Relaxed structures: TaN

In TaN, a fraction x of the Ta atoms was replaced by V. Every composition used one cell of 6 atoms with 3 of these sites, and the atoms and the lattice relaxed.

TaN (P-6m2), relaxed in r2SCAN (our DFT code):
{"group": "P-6m2", "cell": {"a": 2.936, "c": 2.885}, "sites": [["N", "1d", "1/3", "2/3", 0.5], ["Ta", "1a", 0, 0, 0]]}

TaN (P-6m2), relaxed in optB86b-vdW (VASP):
{"group": "P-6m2", "cell": {"a": 2.94, "c": 2.892}, "sites": [["N", "1d", "1/3", "2/3", 0.5], ["Ta", "1a", 0, 0, 0]]}

TaN (P-6m2), relaxed in TM (VASP):
{"group": "P-6m2", "cell": {"a": 2.934, "c": 2.891}, "sites": [["N", "1d", "1/3", "2/3", 0.5], ["Ta", "1a", 0, 0, 0]]}

TaN (P-6m2), relaxed in LAK (VASP):
{"group": "P-6m2", "cell": {"a": 2.96, "c": 2.917}, "sites": [["N", "1d", "1/3", "2/3", 0.5], ["Ta", "1a", 0, 0, 0]]}

TaN (P-6m2), relaxed in HSE06 (our DFT code):
{"group": "P-6m2", "cell": {"a": 2.928, "c": 2.875}, "sites": [["N", "1d", "1/3", "2/3", 0.5], ["Ta", "1a", 0, 0, 0]]}

Ta2VN3 (R32), relaxed in r2SCAN (our DFT code):
{"group": "R32", "cell": {"a": 4.992, "c": 8.415}, "sites": [["N", "9e", 0, 0.6678, 0.5], ["Ta", "6c", 0, 0, 0.3305], ["V", "3a", 0, 0, 0]]}

Ta2VN3 (R32), relaxed in PBEsol (our DFT code):
{"group": "R32", "cell": {"a": 4.968, "c": 8.378}, "sites": [["N", "9e", 0, 0.6666, 0.5], ["Ta", "6c", 0, 0, 0.3308], ["V", "3a", 0, 0, 0]]}

Ta2VN3 (R32), relaxed in optB86b-vdW (VASP):
{"group": "R32", "cell": {"a": 4.997, "c": 8.438}, "sites": [["N", "9e", 0, 0.6669, 0.5], ["Ta", "6c", 0, 0, 0.3307], ["V", "3a", 0, 0, 0]]}

Ta2VN3 (R32), relaxed in TM (VASP):
{"group": "R32", "cell": {"a": 4.992, "c": 8.439}, "sites": [["N", "9e", 0, 0.6673, 0.5], ["Ta", "6c", 0, 0, 0.3308], ["V", "3a", 0, 0, 0]]}

Ta2VN3 (R32), relaxed in LAK (VASP):
{"group": "R32", "cell": {"a": 5.036, "c": 8.5}, "sites": [["N", "9e", 0, 0.6686, 0.5], ["Ta", "6c", 0, 0, 0.3303], ["V", "3a", 0, 0, 0]]}

Ta2VN3 (R32), relaxed in HSE06 (our DFT code):
{"group": "R32", "cell": {"a": 4.973, "c": 8.378}, "sites": [["N", "9e", 0, 0.6685, 0.5], ["Ta", "6c", 0, 0, 0.3301], ["V", "3a", 0, 0, 0]]}

TaV2N3 (R32), relaxed in r2SCAN (our DFT code):
{"group": "R32", "cell": {"a": 4.873, "c": 8.169}, "sites": [["N", "9d", 0, 0.6696, 0], ["Ta", "3b", 0, 0, 0.5], ["V", "6c", 0, 0, 0.1642]]}

TaV2N3 (R32), relaxed in LAK (VASP):
{"group": "R32", "cell": {"a": 4.916, "c": 8.253}, "sites": [["N", "9d", 0, 0.6683, 0], ["Ta", "3b", 0, 0, 0.5], ["V", "6c", 0, 0, 0.1639]]}

TaV2N3 (R32), relaxed in HSE06 (our DFT code):
{"group": "R32", "cell": {"a": 4.844, "c": 8.123}, "sites": [["N", "9d", 0, 0.6698, 0], ["Ta", "3b", 0, 0, 0.5], ["V", "6c", 0, 0, 0.1641]]}

VN (P-6m2), relaxed in r2SCAN (our DFT code):
{"group": "P-6m2", "cell": {"a": 2.727, "c": 2.634}, "sites": [["N", "1d", "1/3", "2/3", 0.5], ["V", "1a", 0, 0, 0]]}

VN (P-6m2), relaxed in optB86b-vdW (VASP):
{"group": "P-6m2", "cell": {"a": 2.727, "c": 2.639}, "sites": [["N", "1d", "1/3", "2/3", 0.5], ["V", "1a", 0, 0, 0]]}

VN (P-6m2), relaxed in TM (VASP):
{"group": "P-6m2", "cell": {"a": 2.732, "c": 2.646}, "sites": [["N", "1d", "1/3", "2/3", 0.5], ["V", "1a", 0, 0, 0]]}

VN (P-6m2), relaxed in LAK (VASP):
{"group": "P-6m2", "cell": {"a": 2.754, "c": 2.663}, "sites": [["N", "1d", "1/3", "2/3", 0.5], ["V", "1a", 0, 0, 0]]}

VN (P-6m2), relaxed in HSE06 (our DFT code):
{"group": "P-6m2", "cell": {"a": 2.704, "c": 2.615}, "sites": [["N", "1d", "1/3", "2/3", 0.5], ["V", "1a", 0, 0, 0]]}
